Relaxed structures: GdCo9Si2

In GdCo9Si2, one Co atom in 18 (12-fold site) was replaced by Mn or Fe. All runs used one cell of 24 atoms, in which the atoms and the lattice relaxed.

Mn substituting for Co (12-fold site) in GdCo9Si2 (I41/amd), 1 in 18, spin-polarized, relaxed in PBEsol:
{"group": "I-4m2", "cell": {"a": 9.559, "c": 6.204}, "sites": [["Co", "2d", 0, 0.5, 0.75], ["Co", "16j", 0.1236, 0.2928, 0.9422], ["Co", "16j", 0.1246, 0.2043, 0.31], ["Gd", "2a", 0, 0, 0], ["Gd", "2c", 0, 0.5, 0.25], ["Mn", "2b", 0, 0, 0.5], ["Si", "8i", 0, 0.2567, 0.6246]]}

Fe substituting for Co (12-fold site) in GdCo9Si2 (I41/amd), 1 in 18, spin-polarized, relaxed in PBEsol:
{"group": "I-4m2", "cell": {"a": 9.55, "c": 6.199}, "sites": [["Co", "2d", 0, 0.5, 0.75], ["Co", "16j", 0.1236, 0.2929, 0.9426], ["Co", "16j", 0.1244, 0.2033, 0.3102], ["Fe", "2b", 0, 0, 0.5], ["Gd", "2a", 0, 0, 0], ["Gd", "2c", 0, 0.5, 0.25], ["Si", "8i", 0, 0.2573, 0.6246]]}
